Relaxed structures: HfTi3Si3Ge

In HfTi3Si3Ge, one Ti atom in 12 (site 3 of 3) was replaced by Zr, Mo or Ta. All runs used one cell of 32 atoms, in which the atoms and the lattice relaxed.

Zr substituting for Ti (site 3 of 3) in HfTi3Si3Ge (Pm), 1 in 12, relaxed in r2SCAN:
32
Lattice="-5.087 0 -6.68 5.1248 0 -6.7088 -5.1059 -7.3941 0.0144" pbc="T T T"
Si -4.777 -5.523 -11.926
Si -3.358 -3.688 -11.346
Ti -0.879 -3.694 -10.582
Ti -0.865 0 -10.57
Ti -3.385 -5.53 -9.559
Ti -3.376 -1.844 -9.566
Ge -5.806 -5.534 -8.683
Ge -0.741 -5.505 -8.74
Ge -0.7 -1.861 -8.697
Si -2.315 -3.684 -8.116
Si -2.225 0 -8.141
Si 2.781 0 -8.146
Zr -4.708 0 -7.157
Ti -4.723 -3.688 -7.117
Ti 0.383 -3.706 -7.131
Ti 0.392 0 -7.139
Hf -7.274 -5.543 -6.156
Hf -2.178 -5.54 -6.184
Hf -2.168 -1.851 -6.17
Hf 2.928 -1.855 -6.199
Si -4.794 -5.549 -5.268
Si 0.312 -1.845 -5.282
Si -4.796 -1.871 -5.232
Si -3.377 -3.706 -4.651
Si 1.736 0 -4.673
Si -3.368 0 -4.628
Ti -0.898 -3.701 -3.888
Ti -0.886 0 -3.875
Ti -3.395 -5.55 -2.872
Ti -3.404 -1.864 -2.864
Ge -0.76 -1.889 -2.046
Si -2.334 -3.71 -1.421

Zr substituting for Ti (site 3 of 3) in HfTi3Si3Ge (Pm), 1 in 12, relaxed in PBE:
32
Lattice="-5.1085 0 -6.707 5.149 0 -6.7379 -5.1287 -7.4331 0.0155" pbc="T T T"
Si -4.802 -5.553 -11.977
Si -3.366 -3.707 -11.39
Ti -0.88 -3.713 -10.628
Ti -0.865 0 -10.614
Ti -3.394 -5.56 -9.6
Ti -3.386 -1.854 -9.606
Ge -0.734 -5.533 -8.778
Ge -5.822 -5.562 -8.719
Ge -0.693 -1.871 -8.734
Si -2.241 0 -8.174
Si 2.789 0 -8.18
Si -2.332 -3.704 -8.148
Ti 0.384 -3.726 -7.159
Zr -4.731 0 -7.183
Ti 0.393 0 -7.167
Ti -4.745 -3.708 -7.143
Hf -7.309 -5.572 -6.182
Hf -2.189 -5.569 -6.211
Hf -2.18 -1.861 -6.197
Hf 2.94 -1.864 -6.227
Si -4.82 -5.579 -5.29
Si -4.822 -1.881 -5.254
Si 0.309 -1.854 -5.305
Si -3.386 -3.726 -4.668
Si 1.75 0 -4.69
Si -3.377 0 -4.645
Ti -0.9 -3.72 -3.905
Ti -0.887 0 -3.891
Ti -3.406 -5.58 -2.883
Ti -3.414 -1.873 -2.878
Ge -0.754 -1.9 -2.055
Si -2.353 -3.73 -1.426

Mo substituting for Ti (site 3 of 3) in HfTi3Si3Ge (Pm), 1 in 12, relaxed in r2SCAN:
32
Lattice="-5.043 0 -6.6234 5.1028 0 -6.6689 -5.0729 -7.3803 0.0228" pbc="T T T"
Si -4.725 -5.538 -11.863
Si -3.319 -3.698 -11.263
Ti -0.853 -3.682 -10.502
Ti -0.862 0 -10.508
Ti -3.332 -5.547 -9.491
Ti -3.341 -1.848 -9.496
Ge -5.763 -5.541 -8.612
Ge -0.689 -5.537 -8.64
Ge -0.691 -1.839 -8.635
Si -2.268 -3.689 -8.06
Si 2.816 0 -8.079
Si -2.31 0 -8.042
Ti -4.668 -3.679 -7.072
Ti 0.405 -3.701 -7.095
Ti 0.401 0 -7.088
Mo -4.679 0 -7.003
Hf 2.923 -1.848 -6.151
Hf -7.223 -5.533 -6.108
Hf -2.15 -5.533 -6.129
Hf -2.15 -1.847 -6.131
Si 0.322 -1.854 -5.252
Si -4.751 -5.527 -5.229
Si -4.755 -1.842 -5.217
Si -3.349 -3.682 -4.617
Si -3.351 0 -4.62
Si 1.715 0 -4.642
Ti -0.883 -3.699 -3.856
Ti -0.875 0 -3.864
Ti -3.371 -5.532 -2.85
Ti -3.362 -1.833 -2.845
Ge -0.719 -1.844 -1.994
Si -2.298 -3.691 -1.413

Mo substituting for Ti (site 3 of 3) in HfTi3Si3Ge (Pm), 1 in 12, relaxed in PBE:
32
Lattice="-5.0673 0 -6.6525 5.1283 0 -6.699 -5.0978 -7.4199 0.0232" pbc="T T T"
Si -4.753 -5.567 -11.915
Si -3.329 -3.717 -11.31
Ti -0.865 0 -10.557
Ti -0.855 -3.703 -10.549
Ti -3.343 -5.577 -9.535
Ti -3.353 -1.857 -9.538
Ge -5.783 -5.57 -8.652
Ge -0.684 -5.568 -8.68
Ge -0.685 -1.85 -8.675
Si -2.286 -3.709 -8.095
Si -2.327 0 -8.078
Si 2.82 0 -8.116
Ti -4.693 -3.698 -7.101
Ti 0.405 -3.721 -7.124
Ti 0.401 0 -7.116
Mo -4.703 0 -7.034
Hf -2.164 -5.562 -6.157
Hf -2.163 -1.857 -6.159
Hf 2.934 -1.858 -6.181
Hf -7.261 -5.563 -6.136
Si -4.779 -5.556 -5.253
Si 0.319 -1.864 -5.276
Si -4.783 -1.853 -5.239
Si 1.728 0 -4.659
Si -3.359 -3.703 -4.634
Si -3.362 0 -4.636
Ti -0.886 -3.717 -3.873
Ti -0.879 0 -3.884
Ti -3.383 -5.563 -2.863
Ti -3.374 -1.843 -2.859
Ge -0.715 -1.852 -2.005
Si -2.316 -3.711 -1.419

Ta substituting for Ti (site 3 of 3) in HfTi3Si3Ge (Pm), 1 in 12, relaxed in r2SCAN:
32
Lattice="-5.0548 0 -6.6335 5.1104 0 -6.6759 -5.0826 -7.3872 0.0212" pbc="T T T"
Si -4.739 -5.534 -11.869
Si -3.324 -3.69 -11.277
Ti -0.853 -3.688 -10.516
Ti -0.855 0 -10.517
Ti -3.351 -5.537 -9.501
Ti -3.355 -1.843 -9.496
Ge -0.707 -5.524 -8.67
Ge -5.776 -5.538 -8.624
Ge -0.694 -1.849 -8.645
Si -2.282 -3.688 -8.065
Si -2.263 0 -8.072
Si 2.802 0 -8.097
Ti -4.686 -3.685 -7.077
Ti 0.397 -3.702 -7.098
Ta -4.683 0 -7.071
Ti 0.399 0 -7.095
Hf 2.929 -1.844 -6.163
Hf -7.243 -5.543 -6.116
Hf -2.153 -5.543 -6.142
Hf -2.161 -1.844 -6.137
Si 0.318 -1.849 -5.255
Si -4.764 -5.538 -5.234
Si -4.767 -1.853 -5.214
Si -3.352 -3.697 -4.623
Si -3.355 0 -4.61
Si 1.725 0 -4.645
Ti -0.881 -3.699 -3.861
Ti -0.875 0 -3.858
Ti -3.383 -5.544 -2.841
Ti -3.378 -1.85 -2.846
Ge -0.735 -1.863 -2.015
Si -2.31 -3.699 -1.41

Ta substituting for Ti (site 3 of 3) in HfTi3Si3Ge (Pm), 1 in 12, relaxed in PBE:
32
Lattice="-5.0786 0 -6.6628 5.1356 0 -6.7062 -5.1071 -7.4282 0.0217" pbc="T T T"
Si -4.766 -5.564 -11.921
Si -3.334 -3.71 -11.325
Ti -0.856 -3.709 -10.564
Ti -0.857 0 -10.563
Ti -3.361 -5.568 -9.545
Ti -3.365 -1.853 -9.54
Ge -5.794 -5.568 -8.663
Ge -0.702 -5.554 -8.712
Ge -0.687 -1.861 -8.685
Si -2.301 -3.708 -8.1
Si -2.279 0 -8.109
Si 2.807 0 -8.134
Ti -4.711 -3.705 -7.106
Ti 0.397 -3.723 -7.127
Ta -4.708 0 -7.1
Ti 0.399 0 -7.125
Hf -2.166 -5.574 -6.171
Hf -2.173 -1.855 -6.166
Hf 2.941 -1.855 -6.193
Hf -7.281 -5.574 -6.144
Si -4.792 -5.569 -5.258
Si 0.315 -1.859 -5.279
Si -4.795 -1.864 -5.236
Si 1.738 0 -4.663
Si -3.363 -3.718 -4.64
Si -3.364 0 -4.627
Ti -0.884 -3.719 -3.88
Ti -0.878 0 -3.876
Ti -3.394 -5.575 -2.855
Ti -3.39 -1.861 -2.86
Ge -0.731 -1.874 -2.027
Si -2.33 -3.72 -1.416
